Relaxed structures: CdAl2Te4

In CdAl2Te4, every Cd atom was replaced by Zn or Hg. Each began in the structure of CdAl2Te4, and the atoms and the lattice relaxed within its symmetry.

CdAl2Te4 (I-4), relaxed in PBEsol (VASP):
{"group": "I-4", "cell": {"a": 6.139, "c": 11.789}, "sites": [["Al", "2b", 0, 0, 0.5], ["Al", "2d", 0, 0.5, 0.75], ["Cd", "2a", 0, 0, 0], ["Te", "8g", 0.2227, 0.2509, 0.3607]]}

ZnAl2Te4 (I-4), relaxed in PBEsol (VASP):
{"group": "I-4", "cell": {"a": 5.966, "c": 11.785}, "sites": [["Al", "2b", 0, 0, 0.5], ["Al", "2d", 0, 0.5, 0.75], ["Te", "8g", 0.2315, 0.2669, 0.3657], ["Zn", "2a", 0, 0, 0]]}

HgAl2Te4 (I-4), relaxed in LDA (GPAW):
{"group": "I-4", "cell": {"a": 6.044, "c": 11.7}, "sites": [["Al", "2b", 0, 0, 0.5], ["Al", "2d", 0, 0.5, 0.75], ["Hg", "2a", 0, 0, 0], ["Te", "8g", 0.2199, 0.2541, 0.3597]]}

ZnAl2Te4 (I-4), held on the lattice of CdAl2Te4, relaxed in PBEsol (VASP):
{"group": "I-4", "cell": {"a": 6.139, "c": 11.789}, "sites": [["Al", "2b", 0, 0, 0.5], ["Al", "2d", 0, 0.5, 0.75], ["Te", "8g", 0.2379, 0.2592, 0.3676], ["Zn", "2a", 0, 0, 0]]}

ZnAl2Te4 (I-4), held on the lattice of CdAl2Te4, relaxed in LDA (GPAW):
{"group": "I-4", "cell": {"a": 6.044, "c": 11.694}, "sites": [["Al", "2b", 0, 0, 0.5], ["Al", "2d", 0, 0.5, 0.75], ["Te", "8g", 0.2372, 0.2625, 0.3675], ["Zn", "2a", 0, 0, 0]]}
